Crystal record: Ba4Zr2SnPbO12 (I4/mmm)

This crystal was modelled from Ba2TiPbO6 (P4/mmm; itself made from BaTiO3 by substitution) by replacing Ti by Zr, then replacing 50% of the Pb by Sn in an ordered pattern.

How was it computed?
PBE: plane-wave DFT (VASP), gave the structure
HSE06: hybrid DFT (our DFT code), at the PBE geometry
SevenNet-0: machine-learned potential, relaxed for itself

Computing times, on virtual CPUs of a shared Intel Xeon (Granite Rapids) server
Method | k-points | One run
PBE (VASP) | 4×4×4 | not given
r2SCAN (our DFT code) | 4×4×4 | 75 s on 1 CPU
HSE06 (our DFT code) | 2×2×2 | 3.1 min on 2 CPUs
SevenNet-0 | n/a | under 1 s on 1 CPU
One run is the wall time to compute the 20-atom cell from scratch, at fixed geometry with those k-points, plus any analysis of its bands, orbitals and charges, which differs between methods.

Spin-orbit coupling is left out of the properties listed below, though the crystal holds Pb.

Where are the atoms?
The crystal is tetragonal (I4/mmm). Its primitive cell in POSCAR format:
Ba4Zr2SnPbO12
1.0
-4.2595 4.2595 0
-4.2595 -4.2595 0
4.2595 0 8.4562
O Zr Ba Sn Pb
12 2 4 1 1
Direct
0.1245 0.1245 0.2491
0.6277 0.6277 0.2555
0.7563 0.7563 0
0.2437 0.2437 0
0.2437 0.7563 0
0.7563 0.2437 0
0.3723 0.3723 0.7445
0.8755 0.8755 0.7509
0 0 0.5
0.5 0.5 0.5
0.5 0 0.5
0 0.5 0.5
0.2483 0.2483 0.4966
0.7517 0.7517 0.5034
0.1246 0.6246 0.2491
0.6246 0.1246 0.2491
0.3754 0.8754 0.7509
0.8754 0.3754 0.7509
0 0 0
0.5 0.5 0

What does the calculation predict?
Band gap (eV): PBE gives 0.89, HSE06 gives 2.24
Formation energy (eV/atom): PBE gives −2.614, SevenNet-0 gives −2.628
Volume per atom (Å³): PBE gives 15.34, SevenNet-0 gives 15.46
Bulk modulus (GPa): SevenNet-0 gives 132

In PBE the gap is nearly direct in this ordered cell; the valence edge is mainly O p. In our DFT code, PBE gives a band gap of 0.99 eV.

What is known of its stability?
At 0 K, PBE in our DFT code finds it unstable, with imaginary vibration at the zone centre (down to 102i cm⁻¹).